KRb2Sn2Cl8 (P-1)

This crystal was derived from K3Pb2Cl8 (P-1) by replacing 66.7% of the K by Na in an ordered pattern, then replacing Na by Rb, then replacing Pb by Sn.

VASP relaxed the cell in r2SCAN, with PBE PAW potentials (Cl, K_sv, Rb_sv, Sn_d), a 450 eV cutoff, Gaussian smearing of 0.1 eV. A copy was also relaxed with PBEsol (VASP) and the machine-learned potential MACE-MPA-0.

Computing times, on virtual CPUs of a shared Intel Xeon server
Method | k-points | One run
r2SCAN (VASP) | 5×5×4 | not given
r2SCAN (GPAW) | 5×5×4 | 22 min on 8 CPUs
PBEsol (VASP) | 5×5×4 | not given
MACE-MPA-0 | n/a | under 1 s on 1 CPU
One run is the wall time to compute the 13-atom cell from scratch, at fixed geometry with those k-points, plus any analysis of its bands, orbitals and charges, which differs between methods.

The density of states is a broadened average over interpolated bands, and can be 20% or more from the value at the Fermi level itself. A review of the runs doubts the density of states, as the average over energy may be far from the value at the Fermi level itself, and can even change the other way.

The crystal is triclinic (P-1). Its primitive cell in fractional coordinates:
a, b, c = 8.454, 8.963, 9.266 Å; α, β, γ = 63.73°, 63.09°, 62.94°
Cl 0.1944 0.293 0.8081
Cl 0.8056 0.707 0.1919
Cl 0.2284 0.3065 0.1914
Cl 0.7716 0.6935 0.8086
Cl 0.2258 0.6929 0.8165
Cl 0.7742 0.3071 0.1835
Cl 0.2741 0.7258 0.197
Cl 0.7259 0.2742 0.803
K 0 0 0
Rb 0.5 0 0
Rb 0 0.5 0.5
Sn 0 0.5 0
Sn 0.5 0.5 0

At 0 K, MACE-MPA-0 finds it unstable, with imaginary vibration at the zone centre (down to 70i cm⁻¹).

Property | Method and value
Formation energy (eV/atom) | r2SCAN gives −1.574, PBEsol gives −1.437, MACE-MPA-0 gives −1.537
Volume per atom (Å³) | r2SCAN gives 40.94, PBEsol gives 39.88, MACE-MPA-0 gives 44.74
Bulk modulus (GPa) | MACE-MPA-0 gives 7
Density of states within 0.4 eV of E_F (states/eV per atom) | r2SCAN gives 0.21, PBEsol gives 0.22

It has no band gap in r2SCAN, and the states at the Fermi level are mainly Cl p and Sn s. The hybrid HSE06 in the program VASP has no result, as it failed a test of convergence.